Computed properties of Cr2HfCN2 (I4/mmm)

This crystal was derived from Ti2HfCN2 (I4/mmm; itself made from TiN by substitution) by replacing Ti by Cr.

How was it computed?
We optimised the atoms and lattice with plane-wave PBE in VASP, keeping the symmetry. For comparison we relaxed it with the machine-learned potential MACE-MPA-0.

Computing times, on virtual CPUs of a shared server
Method | k-points | One run
PBE (VASP) | 12×12×12 | 4.7 min on 2 CPUs
MACE-MPA-0 | n/a | under 1 s on 1 CPU
One run is the wall time to compute the 6-atom cell from scratch, at fixed geometry with those k-points, plus any analysis of its bands, orbitals and charges, which differs between methods.

A machine-learned potential finds that this structure, once disturbed, distorts and gains at least 6 meV per atom. The density of states is a broadened average over interpolated bands, and can be 20% or more from the value at the Fermi level itself. The formation energy's elemental references include diamond-cubic C. Bulk Cr2HfCN2 was computed with parallel spins. At its relaxed geometry under PBE, the lower of two antiparallel starts ends about 165 meV per magnetic atom lower, so the moment, gap and stability given are not the ground state's.

Where are the atoms?
data_Cr2HfCN2
_symmetry_space_group_name_H-M 'I4/mmm'
_symmetry_Int_Tables_number 139
_cell_length_a 3.124
_cell_length_b 3.124
_cell_length_c 12.691
_cell_angle_alpha 90
_cell_angle_beta 90
_cell_angle_gamma 90
loop_
_atom_site_label
_atom_site_fract_x
_atom_site_fract_y
_atom_site_fract_z
C1 0 0 0.5
N1 0 0 0.1743
Cr1 0 0 0.3311
Hf1 0 0 0

What is known of its stability?
At 0 K, MACE-MPA-0 finds it unstable against strain.

What does the calculation predict?
Formation energy (eV/atom): PBE gives −0.532, MACE-MPA-0 gives −0.557
Spin moment per atom (μB): PBE gives 0.89
Volume per atom (Å³): PBE gives 10.32, MACE-MPA-0 gives 10.11
Density of states at E_F (states/eV per atom): PBE gives 0.58

It has no band gap in PBE, and the states at the Fermi level are mainly Cr d.